Relaxed structures: Sc2TiB6

Films of Sc2TiB6 with (10-10) faces were cut to different thicknesses. Each has the bulk's composition, and bare surfaces. Indices refer to the conventional cell of the ordered crystal (P6/mmm). On the hexagonal axes of the simpler crystal in which Sc and Ti aren't told apart, (10-10) is of the type {11-20}. The in-plane lattice was held at the bulk's, and all atoms relaxed.

Sc2TiB6 (P6/mmm), relaxed in PBEsol:
{"group": "P6/mmm", "cell": {"a": 5.352, "c": 3.375}, "sites": [["B", "6k", 0, 0.3286, 0.5], ["Sc", "2c", "1/3", "2/3", 0], ["Ti", "1a", 0, 0, 0]]}

Sc2TiB6 (P6/mmm), relaxed in r2SCAN+D3(BJ)-ATM:
{"group": "P6/mmm", "cell": {"a": 5.361, "c": 3.406}, "sites": [["B", "6k", 0, 0.3284, 0.5], ["Sc", "2c", "1/3", "2/3", 0], ["Ti", "1a", 0, 0, 0]]}

The (10-10) surface of Sc2TiB6 (P6/mmm), 4.6 Å film, relaxed in r2SCAN:
9
Lattice="5.3749 0 0 0 3.419 0 0 0 16.0903" pbc="T T F"
Sc 0 0 6.364
B 1.871 1.709 6.634
B 3.504 1.709 6.634
Ti 2.687 0 8.045
B 0.887 1.709 8.045
B 4.488 1.709 8.045
B 1.871 1.709 9.456
B 3.504 1.709 9.456
Sc 0 0 9.727

The (10-10) surface of Sc2TiB6 (P6/mmm), 4.6 Å film, relaxed in PBEsol:
9
Lattice="5.3525 0 0 0 3.3748 0 0 0 16.0903" pbc="T T F"
Sc 0 0 6.383
B 1.859 1.687 6.64
B 3.493 1.687 6.64
Ti 2.676 0 8.045
B 0.88 1.687 8.045
B 4.472 1.687 8.045
B 1.859 1.687 9.451
B 3.493 1.687 9.451
Sc 0 0 9.707

The (10-10) surface of Sc2TiB6 (P6/mmm), 4.6 Å film, relaxed in r2SCAN+D3(BJ)-ATM:
9
Lattice="5.361 0 0 0 3.4065 0 0 0 16.0903" pbc="T T F"
Sc 0 0 6.364
B 1.865 1.703 6.634
B 3.496 1.703 6.634
Ti 2.681 0 8.045
B 0.885 1.703 8.045
B 4.476 1.703 8.045
B 1.865 1.703 9.457
B 3.496 1.703 9.457
Sc 0 0 9.727

The (10-10) surface of Sc2TiB6 (P6/mmm), 9.3 Å film, relaxed in r2SCAN:
18
Lattice="5.3749 0 0 0 3.419 0 0 0 20.7257" pbc="T T F"
Sc 0 0 6.345
B 1.883 1.709 6.642
B 3.492 1.709 6.642
B 0.892 1.709 8.016
B 4.483 1.709 8.016
Ti 2.687 0 8.086
Sc 0 0 9.571
B 1.801 1.709 9.568
B 3.573 1.709 9.568
Sc 2.687 0 11.155
B 0.886 1.709 11.157
B 4.489 1.709 11.157
Ti 0 0 12.639
B 1.795 1.709 12.71
B 3.58 1.709 12.71
B 0.804 1.709 14.084
B 4.57 1.709 14.084
Sc 2.687 0 14.381

The (10-10) surface of Sc2TiB6 (P6/mmm), 9.3 Å film, relaxed in PBEsol:
18
Lattice="5.3525 0 0 0 3.3748 0 0 0 20.7257" pbc="T T F"
Sc 0 0 6.372
B 1.87 1.687 6.654
B 3.482 1.687 6.654
B 0.888 1.687 8.029
B 4.464 1.687 8.029
Ti 2.676 0 8.097
Sc 0 0 9.575
B 1.794 1.687 9.572
B 3.559 1.687 9.572
Sc 2.676 0 11.151
B 0.883 1.687 11.154
B 4.47 1.687 11.154
Ti 0 0 12.629
B 1.788 1.687 12.697
B 3.564 1.687 12.697
B 0.806 1.687 14.072
B 4.546 1.687 14.072
Sc 2.676 0 14.354

The (10-10) surface of Sc2TiB6 (P6/mmm), 9.3 Å film, relaxed in r2SCAN+D3(BJ)-ATM:
18
Lattice="5.361 0 0 0 3.4065 0 0 0 20.7257" pbc="T T F"
Sc 0 0 6.35
B 1.877 1.703 6.646
B 3.484 1.703 6.646
B 0.89 1.703 8.021
B 4.471 1.703 8.021
Ti 2.681 0 8.092
Sc 0 0 9.573
B 1.797 1.703 9.57
B 3.564 1.703 9.57
Sc 2.681 0 11.153
B 0.884 1.703 11.155
B 4.477 1.703 11.155
Ti 0 0 12.634
B 1.79 1.703 12.704
B 3.571 1.703 12.704
B 0.804 1.703 14.079
B 4.557 1.703 14.079
Sc 2.681 0 14.376

The (10-10) surface of Sc2TiB6 (P6/mmm), 13.9 Å film, relaxed in r2SCAN:
27
Lattice="5.3749 0 0 0 3.419 0 0 0 25.3611" pbc="T T F"
Sc 0 0 6.348
B 1.883 1.709 6.641
B 3.492 1.709 6.641
B 0.889 1.709 8.016
B 4.486 1.709 8.016
Ti 2.687 0 8.053
Sc 0 0 9.568
B 1.802 1.709 9.564
B 3.573 1.709 9.564
Sc 2.687 0 11.129
B 0.879 1.709 11.158
B 4.496 1.709 11.158
Ti 0 0 12.681
B 1.771 1.709 12.681
B 3.604 1.709 12.681
Sc 2.687 0 14.232
B 0.879 1.709 14.203
B 4.496 1.709 14.203
Sc 0 0 15.793
B 1.802 1.709 15.797
B 3.573 1.709 15.797
Ti 2.687 0 17.308
B 0.889 1.709 17.345
B 4.486 1.709 17.345
B 1.883 1.709 18.72
B 3.492 1.709 18.72
Sc 0 0 19.013

The (10-10) surface of Sc2TiB6 (P6/mmm), 13.9 Å film, relaxed in PBEsol:
27
Lattice="5.3525 0 0 0 3.3748 0 0 0 25.3611" pbc="T T F"
Sc 0 0 6.384
B 1.87 1.687 6.663
B 3.482 1.687 6.663
B 0.885 1.687 8.038
B 4.467 1.687 8.038
Ti 2.676 0 8.075
Sc 0 0 9.581
B 1.794 1.687 9.576
B 3.558 1.687 9.576
Sc 2.676 0 11.135
B 0.877 1.687 11.163
B 4.476 1.687 11.163
Ti 0 0 12.681
B 1.764 1.687 12.681
B 3.589 1.687 12.681
Sc 2.676 0 14.226
B 0.877 1.687 14.198
B 4.476 1.687 14.198
Sc 0 0 15.78
B 1.794 1.687 15.785
B 3.558 1.687 15.785
Ti 2.676 0 17.286
B 0.885 1.687 17.323
B 4.467 1.687 17.323
B 1.87 1.687 18.698
B 3.482 1.687 18.698
Sc 0 0 18.977

The (10-10) surface of Sc2TiB6 (P6/mmm), 13.9 Å film, relaxed in r2SCAN+D3(BJ)-ATM:
27
Lattice="5.361 0 0 0 3.4065 0 0 0 25.3611" pbc="T T F"
Sc 0 0 6.359
B 1.877 1.703 6.651
B 3.484 1.703 6.651
B 0.887 1.703 8.026
B 4.474 1.703 8.026
Ti 2.681 0 8.067
Sc 0 0 9.576
B 1.797 1.703 9.571
B 3.564 1.703 9.571
Sc 2.681 0 11.133
B 0.877 1.703 11.162
B 4.484 1.703 11.162
Ti 0 0 12.681
B 1.767 1.703 12.681
B 3.594 1.703 12.681
Sc 2.681 0 14.228
B 0.877 1.703 14.199
B 4.484 1.703 14.199
Sc 0 0 15.785
B 1.797 1.703 15.79
B 3.564 1.703 15.79
Ti 2.681 0 17.295
B 0.887 1.703 17.335
B 4.474 1.703 17.335
B 1.877 1.703 18.71
B 3.484 1.703 18.71
Sc 0 0 19.003

The (10-10) surface of Sc2TiB6 (P6/mmm), 18.5 Å film, relaxed in r2SCAN:
36
Lattice="5.3749 0 0 0 3.419 0 0 0 29.9965" pbc="T T F"
Sc 0 0 6.337
B 1.882 1.709 6.63
B 3.493 1.709 6.63
Ti 2.687 0 8.047
B 0.89 1.709 8.005
B 4.485 1.709 8.005
Sc 0 0 9.562
B 1.802 1.709 9.552
B 3.573 1.709 9.552
Sc 2.687 0 11.125
B 0.879 1.709 11.148
B 4.495 1.709 11.148
Ti 0 0 12.665
B 1.769 1.709 12.673
B 3.606 1.709 12.673
Sc 2.687 0 14.226
B 0.881 1.709 14.198
B 4.493 1.709 14.198
Sc 0 0 15.771
B 1.806 1.709 15.798
B 3.569 1.709 15.798
Ti 2.687 0 17.331
B 0.918 1.709 17.323
B 4.457 1.709 17.323
B 1.808 1.709 18.849
B 3.567 1.709 18.849
Sc 0 0 18.871
Sc 2.687 0 20.434
B 0.885 1.709 20.444
B 4.49 1.709 20.444
Ti 0 0 21.95
B 1.798 1.709 21.991
B 3.577 1.709 21.991
B 0.805 1.709 23.366
B 4.57 1.709 23.366
Sc 2.687 0 23.659

The (10-10) surface of Sc2TiB6 (P6/mmm), 18.5 Å film, relaxed in PBEsol:
36
Lattice="5.3525 0 0 0 3.3748 0 0 0 29.9965" pbc="T T F"
Sc 0 0 6.384
B 1.87 1.687 6.662
B 3.482 1.687 6.662
B 0.886 1.687 8.038
B 4.467 1.687 8.038
Ti 2.676 0 8.08
Sc 0 0 9.586
B 1.795 1.687 9.576
B 3.558 1.687 9.576
Sc 2.676 0 11.142
B 0.877 1.687 11.163
B 4.476 1.687 11.163
Ti 0 0 12.675
B 1.763 1.687 12.683
B 3.59 1.687 12.683
Sc 2.676 0 14.229
B 0.878 1.687 14.203
B 4.474 1.687 14.203
Sc 0 0 15.768
B 1.798 1.687 15.793
B 3.555 1.687 15.793
Ti 2.676 0 17.321
B 0.914 1.687 17.314
B 4.439 1.687 17.314
B 1.8 1.687 18.833
B 3.553 1.687 18.833
Sc 0 0 18.854
Sc 2.676 0 20.411
B 0.882 1.687 20.421
B 4.471 1.687 20.421
Ti 0 0 21.917
B 1.791 1.687 21.959
B 3.562 1.687 21.959
B 0.806 1.687 23.334
B 4.546 1.687 23.334
Sc 2.676 0 23.613

The (10-10) surface of Sc2TiB6 (P6/mmm), 18.5 Å film, relaxed in r2SCAN+D3(BJ)-ATM:
36
Lattice="5.361 0 0 0 3.4065 0 0 0 29.9965" pbc="T T F"
Sc 0 0 6.354
B 1.876 1.703 6.646
B 3.485 1.703 6.646
B 0.888 1.703 8.022
B 4.473 1.703 8.022
Ti 2.681 0 8.066
Sc 0 0 9.576
B 1.797 1.703 9.566
B 3.564 1.703 9.566
Sc 2.681 0 11.135
B 0.877 1.703 11.157
B 4.484 1.703 11.157
Ti 0 0 12.671
B 1.765 1.703 12.679
B 3.596 1.703 12.679
Sc 2.681 0 14.228
B 0.879 1.703 14.201
B 4.482 1.703 14.201
Sc 0 0 15.769
B 1.801 1.703 15.796
B 3.56 1.703 15.796
Ti 2.681 0 17.325
B 0.916 1.703 17.318
B 4.445 1.703 17.318
B 1.803 1.703 18.839
B 3.558 1.703 18.839
Sc 0 0 18.861
Sc 2.681 0 20.42
B 0.883 1.703 20.431
B 4.478 1.703 20.431
Ti 0 0 21.93
B 1.793 1.703 21.975
B 3.568 1.703 21.975
B 0.804 1.703 23.351
B 4.557 1.703 23.351
Sc 2.681 0 23.643
